Computed properties of TiYAl2O6 (R32)

TiYAl2O6 was derived from LaYAl2O6 (R32; itself made from LaAlO3 by substitution) by replacing La by Ti.

Method
Structure relaxed by PBEsol in the program VASP. Relaxed separately: the machine-learned potential MACE-MPA-0.

Computing times, on virtual CPUs of a shared server
Method | k-points | One run
PBEsol (VASP) | 8×8×8 | 3.8 min on 2 CPUs
MACE-MPA-0 | n/a | under 1 s on 1 CPU
One run is the wall time to compute the 10-atom cell from scratch, at fixed geometry with those k-points, plus any analysis of its bands, orbitals and charges, which differs between methods.

A machine-learned potential finds that this structure, once disturbed, distorts and gains at least 41 meV per atom. The density of states is a broadened average over interpolated bands, and can be 20% or more from the value at the Fermi level itself. PBEsol often misses the gap of magnetic compounds like this one. The spins were started parallel, and another order may lie lower.

Structure
The crystal is trigonal (R32). Its primitive cell in JSON:
{"lattice_angstrom": [[0.0, 2.9778, 4.198], [-2.5788, -1.4889, 4.198], [2.5788, -1.4889, 4.198]], "species": ["O", "O", "O", "O", "O", "O", "Al", "Al", "Y", "Ti"], "fractional": [[0.6104, 0.0, 0.3896], [0.0, 0.3896, 0.6104], [0.3896, 0.6104, 0.0], [0.9202, 0.5, 0.0798], [0.0798, 0.9202, 0.5], [0.5, 0.0798, 0.9202], [0.7518, 0.7518, 0.7518], [0.2482, 0.2482, 0.2482], [0.5, 0.5, 0.5], [0.0, 0.0, 0.0]]}

Stability
At 0 K, MACE-MPA-0 finds it unstable, with imaginary vibration at the zone centre (down to 225i cm⁻¹).

Properties
Property | PBEsol | MACE-MPA-0
Formation energy (eV/atom) | −3.094 | −3.127
Spin moment per atom (μB) | 0.10 | n/a
Volume per atom (Å³) | 9.67 | 9.94
Density of states at E_F (states/eV per atom) | 0.28 | n/a

It has no band gap in PBEsol, and the states at the Fermi level are mainly Ti d.